Relaxed structures: Bi4PO4Cl

Films of Bi4PO4Cl with (010) faces were cut to different thicknesses. Each has the bulk's composition, and bare surfaces. Indices refer to the conventional cell of the ordered crystal (C2/m). The in-plane lattice was held at the bulk's, and all atoms relaxed.

Bi4PO4Cl (C2/m), relaxed in PBEsol (GPAW):
{"group": "C2/m", "cell": {"a": 12.374, "b": 3.824, "c": 7.924, "beta": 103.82}, "sites": [["Bi", "4i", 0.132, 0.5, 0.3655], ["Bi", "4i", 0.155, 0.5, 0.8339], ["Cl", "2a", 0, 0, 0], ["O", "4i", 0.2465, 0.5, 0.1187], ["O", "4i", 0.249, 0.5, 0.6228], ["P", "2c", 0, 0, 0.5]]}

The (010) surface of Bi4PO4Cl (C2/m), 3.8 Å film, relaxed in PBEsol (GPAW):
20
Lattice="7.9245 0.0028 0 -2.9579 12.0154 0 0 0 14.914" pbc="T T F"
Bi 2.428 1.966 6.362
Bi 2.539 10.052 6.362
O 0.242 3.127 6.485
O 4.183 3.316 6.534
O 0.783 8.702 6.534
O 4.725 8.891 6.485
Bi 6.066 2.019 6.572
Bi -1.099 10 6.572
Cl 0 0 7.254
P 3.962 0.001 7.433
P 2.483 6.009 7.481
Cl -1.479 6.008 7.66
Bi 0.38 3.992 8.342
Bi 4.587 8.026 8.342
O 2.262 2.695 8.38
O 6.204 2.883 8.429
O -1.237 9.135 8.429
O 2.704 9.324 8.38
Bi 4.018 4.045 8.552
Bi 0.949 7.974 8.552

The (010) surface of Bi4PO4Cl (C2/m), 5.7 Å film, relaxed in PBEsol (GPAW):
30
Lattice="7.9245 0.0028 0 -2.9579 12.0154 0 0 0 16.828" pbc="T T F"
O 4.557 2.917 6.338
O 0.41 9.101 6.338
Bi 2.686 1.813 6.514
Bi 6.413 1.776 6.533
Bi -1.446 10.242 6.533
Bi 2.281 10.206 6.514
O 0.527 2.659 6.589
O 4.439 9.359 6.589
Cl -1.479 6.008 6.779
P 2.483 6.009 7.27
Cl 0 0 8.414
P 3.962 0.001 8.414
O 6.359 2.73 8.414
O 2.586 2.898 8.414
Bi 0.583 4.094 8.414
Bi 4.487 4.388 8.414
Bi 0.48 7.631 8.414
Bi 4.383 7.924 8.414
O 2.381 9.12 8.414
O -1.392 9.288 8.414
P 2.483 6.009 9.558
Cl -1.479 6.008 10.048
O 0.527 2.659 10.239
O 4.439 9.359 10.239
Bi 2.686 1.813 10.314
Bi 6.413 1.776 10.295
Bi -1.446 10.242 10.295
Bi 2.281 10.206 10.314
O 4.557 2.917 10.49
O 0.41 9.101 10.49

The (010) surface of Bi4PO4Cl (C2/m), 7.7 Å film, relaxed in PBEsol (GPAW):
40
Lattice="7.9245 0.0028 0 -2.9579 12.0154 0 0 0 18.742" pbc="T T F"
O 4.301 3.119 6.371
O 0.666 8.899 6.371
Bi 2.489 1.902 6.488
O 0.218 2.788 6.525
O 4.748 9.23 6.525
Bi 2.478 10.116 6.488
P 2.483 6.009 6.614
Bi 6.103 1.827 6.71
Bi -1.137 10.191 6.71
Cl -1.479 6.008 6.809
P 3.962 0.001 7.965
Cl 0 0 8.139
Bi 3.985 4.519 8.144
Bi 0.981 7.5 8.144
Bi 0.315 4.122 8.181
Bi 4.652 7.896 8.181
O 2.32 2.986 8.287
O 2.647 9.032 8.287
O 6.206 2.946 8.446
O -1.239 9.073 8.446
O 0.24 3.065 10.296
O 4.727 8.953 10.296
O 4.126 3.025 10.455
O 0.841 8.994 10.455
Bi 2.46 1.492 10.598
Bi 6.131 1.889 10.561
Cl -1.479 6.008 10.603
Bi -1.164 10.129 10.561
Bi 2.506 10.526 10.598
P 2.483 6.009 10.777
Cl 0 0 11.933
Bi 0.342 4.184 12.032
Bi 4.624 7.835 12.032
P 3.962 0.001 12.128
O 6.227 3.222 12.217
O -1.261 8.796 12.217
Bi 3.957 4.108 12.254
Bi 1.01 7.91 12.254
O 2.145 2.892 12.371
O 2.822 9.127 12.371
